Relaxed structures: CdZnSi2S6

Shear strain was applied to CdZnSi2S6 between [11-20] and [1-100]. The strain is the decrease of the right angle between them, in hundredths of a radian. Indices refer to the conventional cell of the ordered crystal (R3). Only the atoms relaxed in the strained cells.

CdZnSi2S6 (R3), +1.12% shear strain between [11-20] and [1-100], relaxed in PBEsol (VASP):
10
Lattice="2.9911 -1.7157 5.9057 0.0194 3.465 5.9057 -3.0105 -1.7493 5.9057" pbc="T T T"
Si -0.004 0 2.981
Cd -0.002 -0.016 6.623
S -1.154 -2.037 7.634
S 2.324 0.039 7.634
S -1.17 1.992 7.635
S 1.145 -1.91 10.32
S -2.241 -0.048 10.318
Zn -0.001 0.014 10.264
S 1.097 1.97 10.322
Si 0.006 -0.004 14.855

CdZnSi2S6 (R3), +2.25% shear strain between [11-20] and [1-100], relaxed in PBEsol (VASP):
10
Lattice="2.9813 -1.6987 5.9057 0.039 3.465 5.9057 -3.0203 -1.7663 5.9057" pbc="T T T"
Si -0.007 0 2.981
Cd -0.005 -0.033 6.624
S -1.168 -2.048 7.634
S 2.323 0.053 7.633
S -1.155 1.984 7.635
S 1.135 -1.899 10.319
S -2.241 -0.056 10.317
Zn -0.003 0.029 10.266
S 1.108 1.98 10.323
Si 0.012 -0.009 14.853

CdZnSi2S6 (R3), +3.38% shear strain between [11-20] and [1-100], relaxed in PBEsol (VASP):
10
Lattice="2.9715 -1.6818 5.9057 0.0586 3.465 5.9057 -3.0301 -1.7832 5.9057" pbc="T T T"
Si -0.011 -0.001 2.982
Cd -0.007 -0.05 6.623
S -1.181 -2.058 7.634
S 2.321 0.068 7.633
S -1.14 1.974 7.636
S 1.125 -1.888 10.319
S -2.241 -0.065 10.316
Zn -0.004 0.043 10.265
S 1.119 1.989 10.325
Si 0.018 -0.012 14.852
